Relaxed structures: LuS

Films of LuS with (110) faces were cut to different thicknesses. Each has the bulk's composition, and bare surfaces. The in-plane lattice was held at the bulk's, and all atoms relaxed.

The (110) surface of LuS (Fm-3m), 5.6 Å film, relaxed in PBEsol (VASP):
6
Lattice="5.3074 0 0 0 3.7529 0 0 0 16.7529" pbc="T T F"
S 0 1.876 6.447
Lu 2.654 1.876 6.641
Lu 0 0 8.376
S 2.654 0 8.376
Lu 2.654 1.876 10.112
S 0 1.876 10.305

The (110) surface of LuS (Fm-3m), 7.5 Å film, relaxed in PBEsol (VASP):
8
Lattice="5.3074 0 0 0 3.7529 0 0 0 18.6294" pbc="T T F"
S 0 1.876 6.42
Lu 2.654 1.876 6.666
Lu 0 0 8.341
S 2.654 0 8.408
S 0 1.876 10.222
Lu 2.654 1.876 10.289
Lu 0 0 11.964
S 2.654 0 12.209

The (110) surface of LuS (Fm-3m), 9.4 Å film, relaxed in PBEsol (VASP):
10
Lattice="5.3074 0 0 0 3.7529 0 0 0 20.5059" pbc="T T F"
S 0 1.876 6.418
Lu 2.654 1.876 6.67
Lu 0 0 8.293
S 2.654 0 8.397
S 0 1.876 10.253
Lu 2.654 1.876 10.253
S 2.654 0 12.109
Lu 0 0 12.213
Lu 2.654 1.876 13.835
S 0 1.876 14.087

The (110) surface of LuS (Fm-3m), 11.3 Å film, relaxed in PBEsol (VASP):
12
Lattice="5.3074 0 0 0 3.7529 0 0 0 22.3823" pbc="T T F"
S 0 1.876 6.414
Lu 2.654 1.876 6.656
Lu 0 0 8.303
S 2.654 0 8.389
S 0 1.876 10.239
Lu 2.654 1.876 10.218
S 2.654 0 12.143
Lu 0 0 12.165
S 0 1.876 13.994
Lu 2.654 1.876 14.08
Lu 0 0 15.726
S 2.654 0 15.968
